Crystal record: FeZnC2O6 (P-1)

The starting structure is that of MgCdC2O6 (R-3), with Cd replaced by Fe, and Mg replaced by Zn.

Method
VASP relaxed the atoms and the lattice in PBE+U, with PBE PAW potentials (C, O, Fe_pv, Zn), a 520 eV cutoff, Gaussian smearing of 0.05 eV, U = 5.3 eV on Fe d and 6×6×6 k-points along the computed cell's own vectors. r2SCAN was run once at that geometry, with no U, from the same starting spins. The spins are collinear and spin–orbit coupling is left out, so no moment has an orbital part. An atom's moment is the part within a sphere round it, so the atoms' moments needn't add up to the cell's. In a test, such moments on V to Ni lay typically 0.2 to 0.4 μB from measured ordered moments. In a test, a search of spin orders like the one below ended with antiparallel spins for three in four known antiferromagnets, and with parallel ones for seven in eight ferromagnets.

Computing times, on virtual CPUs of a shared Intel Xeon server
Method | k-points | Work | Runs | Total CPU time
PBE+U (VASP) | 6×6×6 | 1 cell of 10 atoms, relaxed | 18 | 13 h
r2SCAN (VASP) | 6×6×6 | 1 cell of 10 atoms, fixed geometry | 1 | 56 min
A total includes any relaxation, mostly from another method's geometry, and further runs for band edges, spin states, other properties or references, whose cells and meshes can differ.

The relaxed crystal lies within 0.1 Å of the higher symmetry R-3. In a test of crystals so near a higher symmetry, about one in twenty had stopped over 1 meV per atom short of its minimum. The PBE+U formation energy is against the pure elements, each relaxed by the same method but with no U on Fe. It includes the fitted corrections of Wang et al. (2021) that the Materials Project uses: −0.687 eV for each O and −2.256 eV for each Fe. In a test on known compounds, such values lay typically 0.05 eV per atom from measured enthalpies, and over 0.18 in one case of ten. It doesn't show whether the crystal is stable against other compounds.

Results
Property | Method and value
Net spin moment of the 10-atom cell | PBE+U gives 4.00 μB, r2SCAN gives 4.00 μB
Formation energy | PBE+U gives −1.808 eV/atom
Volume | PBE+U gives 10.01 Å³ per atom

In PBE+U the state given has parallel spins, and a gap at the computed k-points. Its spins started with sizes of 5 μB on Fe. The crystal was first relaxed from a start with parallel spins, and two other patterns of signs were then tried at that geometry. The first state was taken further. The nearest other had antiparallel spins that cancel, and lay within 1 meV per atom of Fe of it, above or below. So small a difference leaves the true order open. While the symmetry was kept, the lowest of these states had partly filled d levels and no gap. So it was relaxed again with no symmetry, which lets the d orbitals fill otherwise. That lowered it by 114 meV per atom, and gave the structure and values here. The orders weren't compared again. Any distortions of under 0.02 Å were then averaged out. The crystal started in the space group R-3 and ended in P-1. That change may belong to this one state at 0 K, and need not be seen in a sample.

Structure
The crystal is triclinic (P-1). Its 10-atom cell in POSCAR format:
FeZnC2O6
1.0
2.3637 1.3732 5.1543
-2.3524 1.3793 5.1474
0.0109 -2.7438 5.1485
C O Fe Zn
2 6 1 1
Direct
0.2467 0.2456 0.2514
0.7517 0.7464 0.7544
0.5214 0.97 0.2531
0.9713 0.2492 0.5233
0.2479 0.5194 0.9781
0.477 0.022 0.7527
0.0271 0.7428 0.4825
0.7504 0.4725 0.0277
0.9992 0.996 0.0029
0.4992 0.496 0.5029

Spin moments in μB, in the same order of atoms:
PBE+U: 0.01 0.01 0.02 0.02 0.02 0.02 0.02 0.02 3.76 0.00
r2SCAN: 0.01 0.01 0.03 0.03 0.03 0.03 0.03 0.03 3.67 0.00